Computed properties of NiPtAu2 (P-6m2)

This crystal was derived from PtAu (R-3m) by relaxing it anew from a structure of space group P-6m2, then making a 1 + 1 superlattice of Pt and Pd (0001) planes, then replacing Pd by Ni.

Method
VASP relaxed the cell in LDA, with PBE PAW potentials (Ni, Pt, Au), a 450 eV cutoff, Gaussian smearing of 0.1 eV. A copy was also relaxed with the machine-learned potential MACE-MPA-0 and r2SCAN (our DFT code).

Computing times, on virtual CPUs of a shared Intel Xeon (Granite Rapids) server
Method | k-points | One run
LDA (VASP) | 15×15×4 | not given
r2SCAN (our DFT code) | 15×15×4 | 90 s on 2 CPUs
MACE-MPA-0 | n/a | under 1 s on 1 CPU
One run is the wall time to compute the 4-atom cell from scratch, at fixed geometry with those k-points, plus any analysis of its bands, orbitals and charges, which differs between methods.

The density of states is a broadened average over interpolated bands, and can be 20% or more from the value at the Fermi level itself. The Fermi velocity is from interpolated bands, which at times puts it 10 to 20% too low. Bulk NiPtAu2 was computed with parallel spins. At its relaxed geometry under LDA, the lower of two antiparallel starts ends within 15 meV per magnetic atom, so the true order is left open.

Structure
The crystal is hexagonal (P-6m2). Its primitive cell in POSCAR format:
NiPtAu2
1.0
2.7484 0 0
-1.3742 2.3802 0
0 0 9.0117
Ni Pt Au
1 1 2
Direct
0.6667 0.3333 0
0.6667 0.3333 0.5
0 0 0.2322
0 0 0.7678

Properties
Formation energy (eV/atom): LDA gives 0.124, MACE-MPA-0 gives 0.116, r2SCAN gives 0.133
Spin moment per atom (μB): LDA gives 0.06, r2SCAN gives 0.20
Volume per atom (Å³): LDA gives 14.74, MACE-MPA-0 gives 15.81, r2SCAN gives 15.43
Bulk modulus (GPa): MACE-MPA-0 gives 172
Density of states at E_F (states/eV per atom): LDA gives 0.99, r2SCAN gives 0.71
Mean Fermi velocity (10⁵ m/s): LDA gives 3.4, r2SCAN gives 5.0

It has no band gap in LDA, and the states at the Fermi level are mainly Ni d.

Stability
At 0 K, MACE-MPA-0 finds no imaginary vibration in a supercell of 64 atoms. In LDA it is unstable against its elements.